Relaxed structures: Ga5P4As

Shear strain was applied to Ga5P4As between [0001] and [1-100]. The strain is the decrease of the right angle between them, in hundredths of a radian. Indices refer to the conventional cell of the ordered crystal (R3m). On the cubic axes of the simpler crystal in which P and As aren't told apart, [0001] is of the type <111> and [1-100] is of the type <211>. Only the atoms relaxed in the strained cells.

Ga5P4As (R3m), relaxed in PBE (VASP):
{"group": "R3m", "cell": {"a": 3.926, "c": 48.084}, "sites": [["As", "3a", 0, 0, 0.7501], ["Ga", "3a", 0, 0, 0.2008], ["Ga", "3a", 0, 0, 0.3983], ["Ga", "3a", 0, 0, 0.6], ["Ga", "3a", 0, 0, 0.8017], ["Ga", "3a", 0, 0, 0.9992], ["P", "3a", 0, 0, 0.1512], ["P", "3a", 0, 0, 0.3488], ["P", "3a", 0, 0, 0.5504], ["P", "3a", 0, 0, 0.9496]]}

Ga5P4As (R3m), +1.5% shear strain between [0001] and [1-100], relaxed in PBE (VASP):
{"group": "Cm", "cell": {"a": 6.8, "b": 3.926, "c": 16.154, "beta": 97.21}, "sites": [["As", "2a", 0.2508, 0, 0.7497], ["Ga", "2a", 0.0007, 0, 0.0024], ["Ga", "2a", 0.1016, 0.5, 0.8052], ["Ga", "2a", 0.1973, 0, 0.595], ["Ga", "2a", 0.2985, 0.5, 0.3975], ["Ga", "2a", 0.3996, 0, 0.2], ["P", "2a", 0.0509, 0, 0.1513], ["P", "2a", 0.152, 0.5, 0.9537], ["P", "2a", 0.3486, 0.5, 0.5464], ["P", "2a", 0.4498, 0, 0.3488]]}

Ga5P4As (R3m), +3% shear strain between [0001] and [1-100], relaxed in PBE (VASP):
{"group": "Cm", "cell": {"a": 6.8, "b": 3.926, "c": 16.122, "beta": 96.36}, "sites": [["As", "2a", 0.2516, 0, 0.7497], ["Ga", "2a", 0.0002, 0, 0.0024], ["Ga", "2a", 0.1013, 0.5, 0.8052], ["Ga", "2a", 0.1968, 0, 0.595], ["Ga", "2a", 0.2981, 0.5, 0.3975], ["Ga", "2a", 0.3991, 0, 0.2], ["P", "2a", 0.0512, 0, 0.1513], ["P", "2a", 0.1524, 0.5, 0.9537], ["P", "2a", 0.349, 0.5, 0.5464], ["P", "2a", 0.4502, 0, 0.3488]]}

Ga5P4As (R3m), +4.5% shear strain between [0001] and [1-100], relaxed in PBE (VASP):
{"group": "Cm", "cell": {"a": 6.801, "b": 3.926, "c": 16.09, "beta": 95.51}, "sites": [["As", "2a", 0.2526, 0, 0.7497], ["Ga", "2a", 0.0001, 0, 0.0025], ["Ga", "2a", 0.1012, 0.5, 0.8052], ["Ga", "2a", 0.1958, 0, 0.595], ["Ga", "2a", 0.2975, 0.5, 0.3975], ["Ga", "2a", 0.3988, 0, 0.2], ["P", "2a", 0.0517, 0, 0.1512], ["P", "2a", 0.1531, 0.5, 0.9537], ["P", "2a", 0.3488, 0.5, 0.5464], ["P", "2a", 0.4504, 0, 0.3488]]}
